Sn2F3Br (Cmcm)

This crystal was modelled from Sn2F3I (Cmcm) by replacing I by Br.

How was it computed?
We optimised the atoms and lattice with plane-wave r2SCAN in our DFT code, keeping the symmetry. We then ran the hybrid HSE06 (VASP) on the result. For comparison we relaxed it with PBEsol (our DFT code).

Computing times, on virtual CPUs of a shared AMD EPYC server
Method | k-points | One run
r2SCAN (our DFT code) | 6×6×3 | 63 s on 1 CPU
PBEsol (our DFT code) | 6×6×3 | 34 s on 1 CPU
r2SCAN+SOC (our DFT code) | 6×6×3 | 65 s on 2 CPUs
DD-PBE0 (our DFT code) | 3×3×2 | 67 s on 1 CPU
HSE06 (VASP) | 4×4×2 | not given
One run is the wall time to compute the 12-atom cell from scratch, at fixed geometry with those k-points, plus any analysis of its bands, orbitals and charges, which differs between methods. One run of DD-PBE0 (our DFT code) leaves out the run for its permittivity. Semilocal runs correct the energies, forces and stresses of HSE06 (VASP) for a coarse k-mesh, and a single run's time leaves them out.

The formation energy's elemental references include the Br2 molecule. The HSE06 k-mesh is coarse, which can put its gap about 0.05 eV off.

Where are the atoms?
The crystal is orthorhombic (Cmcm). Its primitive cell in fractional coordinates:
a, b, c = 7.256, 7.256, 8.834 Å; α, β, γ = 90°, 90°, 146.15°
F 0.7936 0.2064 0.25
F 0.2064 0.7936 0.75
F 0.7086 0.2914 0.539
F 0.2914 0.7086 0.461
F 0.2914 0.7086 0.039
F 0.7086 0.2914 0.961
Sn 0.8623 0.1377 0.0357
Sn 0.1377 0.8623 0.9643
Sn 0.1377 0.8623 0.5357
Sn 0.8623 0.1377 0.4643
Br 0.4887 0.5113 0.25
Br 0.5113 0.4887 0.75

Sn has 4 Br at 3.34 to 3.89 and 4 F at 2.12 to 2.33 Å.

What does the calculation predict?
Property | r2SCAN | HSE06 | PBEsol
Band gap (eV) | 2.95 | 3.46 | 2.49
Formation energy (eV/atom) | −2.052 | n/a | −1.922
Volume per atom (Å³) | 21.59 | n/a | 20.88
Harmonic-mean electron mass (m_e) | 0.489 | n/a | 0.472
Harmonic-mean hole mass (m_e) | 0.80 | n/a | 0.73
Long-wavelength refractive index | 2.00 | n/a | 2.13

In r2SCAN the gap is indirect; the valence edge is mainly Br p and Sn s.

What is known of its stability?
At 0 K, r2SCAN finds it unstable, with imaginary vibration at the zone centre (down to 34i cm⁻¹).